Relaxed structures: BeZnSe2

In BeZnSe2, a fraction x of the Zn atoms was replaced by Cd. Every composition used one cell of 8 atoms with 2 of these sites, and the atoms and the lattice relaxed.

BeZnSe2 (Pmn21), relaxed in r2SCAN+D3(BJ)-ATM:
{"group": "Pmn2_1", "cell": {"a": 3.8, "b": 7.646, "c": 5.389}, "sites": [["Be", "2a", 0, 0.6156, 0.9975], ["Se", "2a", 0, 0.3918, 0.7294], ["Se", "2a", 0, 0.8601, 0.7761], ["Zn", "2a", 0, 0.1362, 0.9997]]}

Be2ZnCdSe4 (Pm), relaxed in PBEsol:
{"group": "Pm", "cell": {"a": 5.488, "b": 3.838, "c": 7.82, "beta": 90.0}, "sites": [["Be", "1a", 0.005, 0, 0.6154], ["Be", "1b", 0.5034, 0.5, 0.3916], ["Cd", "1a", 0.0053, 0, 0.1381], ["Se", "1a", 0.2331, 0, 0.8474], ["Se", "1a", 0.2811, 0, 0.4071], ["Se", "1b", 0.688, 0.5, 0.1389], ["Se", "1b", 0.7777, 0.5, 0.607], ["Zn", "1b", 0.5012, 0.5, 0.8545]]}

Be2ZnCdSe4 (Pm), relaxed in r2SCAN+D3(BJ)-ATM:
{"group": "Pm", "cell": {"a": 5.5, "b": 3.846, "c": 7.856, "beta": 90.02}, "sites": [["Be", "1a", 0.0059, 0, 0.3843], ["Be", "1b", 0.5037, 0.5, 0.6086], ["Cd", "1a", 0.0058, 0, 0.8621], ["Se", "1a", 0.2333, 0, 0.1528], ["Se", "1a", 0.2804, 0, 0.5929], ["Se", "1b", 0.687, 0.5, 0.8613], ["Se", "1b", 0.7771, 0.5, 0.3927], ["Zn", "1b", 0.5014, 0.5, 0.1454]]}
